Relaxed structures: Ti2Mo2S5Te3

One point defect at a time was put into Ti2Mo2S5Te3: S vacancy (site 3 of 5); S vacancy (site 4 of 5); Te vacancy (site 3 of 3). The perfect cell has 36 atoms. Its lattice was held, and the atoms relaxed.

Ti2Mo2S5Te3 (P3m1), relaxed in r2SCAN+rVV10:
{"group": "P3m1", "cell": {"a": 3.377, "c": 26.019}, "sites": [["Mo", "1c", "2/3", "1/3", 0.3813], ["Mo", "1c", "2/3", "1/3", 0.8684], ["S", "1a", 0, 0, 0.3237], ["S", "1a", 0, 0, 0.4387], ["S", "1a", 0, 0, 0.8125], ["S", "1c", "2/3", "1/3", 0.0669], ["S", "1c", "2/3", "1/3", 0.5573], ["Te", "1a", 0, 0, 0.9408], ["Te", "1c", "2/3", "1/3", 0.1954], ["Te", "1c", "2/3", "1/3", 0.6858], ["Ti", "1a", 0, 0, 0.1196], ["Ti", "1a", 0, 0, 0.6095]]}

Ti2Mo2S5Te3 (P3m1), relaxed in rVV10:
{"group": "P3m1", "cell": {"a": 3.417, "c": 26.053}, "sites": [["Mo", "1b", "1/3", "2/3", 0.1318], ["Mo", "1b", "1/3", "2/3", 0.6184], ["S", "1a", 0, 0, 0.1882], ["S", "1a", 0, 0, 0.5602], ["S", "1a", 0, 0, 0.6766], ["S", "1b", "1/3", "2/3", 0.4439], ["S", "1b", "1/3", "2/3", 0.9338], ["Te", "1a", 0, 0, 0.0578], ["Te", "1b", "1/3", "2/3", 0.3135], ["Te", "1b", "1/3", "2/3", 0.8033], ["Ti", "1a", 0, 0, 0.3915], ["Ti", "1a", 0, 0, 0.8809]]}

A neutral S vacancy (site 3 of 5) in Ti2Mo2S5Te3 (P3m1), 36-atom cell, relaxed in r2SCAN+rVV10:
{"group": "P31m", "cell": {"a": 5.849, "c": 26.019}, "sites": [["Mo", "1a", 0, 0, 0.1306], ["Mo", "1a", 0, 0, 0.6141], ["Mo", "2b", "1/3", "2/3", 0.1299], ["Mo", "2b", "1/3", "2/3", 0.6145], ["S", "1a", 0, 0, 0.44], ["S", "2b", "1/3", "2/3", 0.44], ["S", "2b", "1/3", "2/3", 0.942], ["S", "3c", 0, 0.666, 0.1861], ["S", "3c", 0, 0.6663, 0.5569], ["S", "3c", 0, 0.6677, 0.6718], ["Te", "1a", 0, 0, 0.3115], ["Te", "1a", 0, 0, 0.8895], ["Te", "2b", "1/3", "2/3", 0.3116], ["Te", "2b", "1/3", "2/3", 0.7949], ["Te", "3c", 0, 0.6684, 0.0578], ["Ti", "3c", 0, 0.4997, 0.8779], ["Ti", "3c", 0, 0.6667, 0.3877]]}

A neutral S vacancy (site 3 of 5) in Ti2Mo2S5Te3 (P3m1), 36-atom cell, relaxed in rVV10:
{"group": "P31m", "cell": {"a": 5.919, "c": 26.053}, "sites": [["Mo", "1a", 0, 0, 0.1307], ["Mo", "1a", 0, 0, 0.6142], ["Mo", "2b", "1/3", "2/3", 0.1299], ["Mo", "2b", "1/3", "2/3", 0.6146], ["S", "1a", 0, 0, 0.4412], ["S", "2b", "1/3", "2/3", 0.4412], ["S", "2b", "1/3", "2/3", 0.9421], ["S", "3c", 0, 0.6659, 0.1867], ["S", "3c", 0, 0.6663, 0.5563], ["S", "3c", 0, 0.668, 0.6726], ["Te", "1a", 0, 0, 0.3109], ["Te", "1a", 0, 0, 0.8912], ["Te", "2b", "1/3", "2/3", 0.3109], ["Te", "2b", "1/3", "2/3", 0.7933], ["Te", "3c", 0, 0.6686, 0.0564], ["Ti", "3c", 0, 0.4995, 0.8772], ["Ti", "3c", 0, 0.6667, 0.3888]]}

A neutral S vacancy (site 4 of 5) in Ti2Mo2S5Te3 (P3m1), 36-atom cell, relaxed in r2SCAN+rVV10:
{"group": "P31m", "cell": {"a": 5.849, "c": 26.019}, "sites": [["Mo", "3c", 0, 0.3333, 0.6186], ["Mo", "3c", 0, 0.3868, 0.1302], ["S", "1a", 0, 0, 0.5611], ["S", "1a", 0, 0, 0.6761], ["S", "2b", "1/3", "2/3", 0.189], ["S", "2b", "1/3", "2/3", 0.5611], ["S", "2b", "1/3", "2/3", 0.6761], ["S", "3c", 0, 0.3331, 0.932], ["S", "3c", 0, 0.3341, 0.4435], ["Te", "1a", 0, 0, 0.0748], ["Te", "2b", "1/3", "2/3", 0.0527], ["Te", "3c", 0, 0.332, 0.3153], ["Te", "3c", 0, 0.3333, 0.8035], ["Ti", "1a", 0, 0, 0.3921], ["Ti", "1a", 0, 0, 0.8793], ["Ti", "2b", "1/3", "2/3", 0.3911], ["Ti", "2b", "1/3", "2/3", 0.8794]]}

A neutral S vacancy (site 4 of 5) in Ti2Mo2S5Te3 (P3m1), 36-atom cell, relaxed in rVV10:
{"group": "P31m", "cell": {"a": 5.919, "c": 26.053}, "sites": [["Mo", "3c", 0, 0.3333, 0.6182], ["Mo", "3c", 0, 0.3925, 0.1307], ["S", "1a", 0, 0, 0.56], ["S", "1a", 0, 0, 0.6764], ["S", "2b", "1/3", "2/3", 0.1908], ["S", "2b", "1/3", "2/3", 0.56], ["S", "2b", "1/3", "2/3", 0.6764], ["S", "3c", 0, 0.3334, 0.9325], ["S", "3c", 0, 0.3344, 0.4445], ["Te", "1a", 0, 0, 0.0761], ["Te", "2b", "1/3", "2/3", 0.0512], ["Te", "3c", 0, 0.3315, 0.3144], ["Te", "3c", 0, 0.3331, 0.8021], ["Ti", "1a", 0, 0, 0.3932], ["Ti", "1a", 0, 0, 0.8798], ["Ti", "2b", "1/3", "2/3", 0.3916], ["Ti", "2b", "1/3", "2/3", 0.8795]]}

A neutral Te vacancy (site 3 of 3) in Ti2Mo2S5Te3 (P3m1), 36-atom cell, relaxed in r2SCAN+rVV10:
{"group": "P31m", "cell": {"a": 5.849, "c": 26.019}, "sites": [["Mo", "3c", 0, 0.3325, 0.1314], ["Mo", "3c", 0, 0.3333, 0.6189], ["S", "1a", 0, 0, 0.185], ["S", "1a", 0, 0, 0.5614], ["S", "1a", 0, 0, 0.6764], ["S", "2b", "1/3", "2/3", 0.1873], ["S", "2b", "1/3", "2/3", 0.5614], ["S", "2b", "1/3", "2/3", 0.6764], ["S", "3c", 0, 0.3335, 0.9339], ["S", "3c", 0, 0.3336, 0.4424], ["Te", "2b", "1/3", "2/3", 0.0582], ["Te", "3c", 0, 0.3329, 0.314], ["Te", "3c", 0, 0.333, 0.8055], ["Ti", "1a", 0, 0, 0.3904], ["Ti", "1a", 0, 0, 0.8818], ["Ti", "2b", "1/3", "2/3", 0.39], ["Ti", "2b", "1/3", "2/3", 0.8811]]}

A neutral Te vacancy (site 3 of 3) in Ti2Mo2S5Te3 (P3m1), 36-atom cell, relaxed in rVV10:
{"group": "P31m", "cell": {"a": 5.919, "c": 26.053}, "sites": [["Mo", "3c", 0, 0.3333, 0.6186], ["Mo", "3c", 0, 0.3334, 0.1314], ["S", "1a", 0, 0, 0.1854], ["S", "1a", 0, 0, 0.5604], ["S", "1a", 0, 0, 0.6769], ["S", "2b", "1/3", "2/3", 0.1878], ["S", "2b", "1/3", "2/3", 0.5604], ["S", "2b", "1/3", "2/3", 0.6769], ["S", "3c", 0, 0.3336, 0.935], ["S", "3c", 0, 0.3338, 0.4432], ["Te", "2b", "1/3", "2/3", 0.0568], ["Te", "3c", 0, 0.3326, 0.3129], ["Te", "3c", 0, 0.3329, 0.8045], ["Ti", "1a", 0, 0, 0.3913], ["Ti", "1a", 0, 0, 0.8828], ["Ti", "2b", "1/3", "2/3", 0.3905], ["Ti", "2b", "1/3", "2/3", 0.8818]]}
